Computed properties of Zr4S7Se (P3m1)

Zr4S7Se was modelled from Mo4S7Se (P3m1; itself made from MoS2 by substitution) by replacing Mo by Nb, then replacing Nb by Zr.

How was it computed?
The geometry is from PBE+D3(BJ) (VASP, 450 eV cutoff) under symmetry constraints. Single-point runs followed with LDA (GPAW).

Computing times, on virtual CPUs of a shared server
Method | k-points | One run
PBE+D3(BJ) (VASP) | 10×10×1 | 3.1 min on 2 CPUs
One run is the wall time to compute the 12-atom cell from scratch, at fixed geometry with those k-points, plus any analysis of its bands, orbitals and charges, which differs between methods.

The density of states is a broadened average over interpolated bands, and can be 20% or more from the value at the Fermi level itself. The orbitals' densities at the program's own Fermi level add up to more than the PBE+D3(BJ) density of states. Two such values in three are over 10% too low, and some by half. The formation energy's elemental references include the S8 molecule.

Where are the atoms?
The crystal is trigonal, P3m1 (No. 156), with a = 3.557 Å, c = 23.953 Å. Its sites are S 1b (1/3, 2/3, 0.3065), 1a (0, 0, 0.1887), 1a (0, 0, 0.0583), 1b (1/3, 2/3, 0.8104), 1a (0, 0, 0.6931), 1b (1/3, 2/3, 0.9408), 1a (0, 0, 0.5627); Se 1b (1/3, 2/3, 0.4430); Zr 1b (1/3, 2/3, 0.1234), 1a (0, 0, 0.3696), 1b (1/3, 2/3, 0.6280), 1a (0, 0, 0.8756).

What does the calculation predict?
Formation energy (eV/atom): PBE+D3(BJ) gives −1.440
Volume per atom (Å³): PBE+D3(BJ) gives 21.87
Density of states within 0.4 eV of E_F (states/eV per atom): PBE+D3(BJ) gives 0.24, LDA gives 0.28

It has no band gap in PBE+D3(BJ), and the states at the Fermi level are mainly Zr d and S p.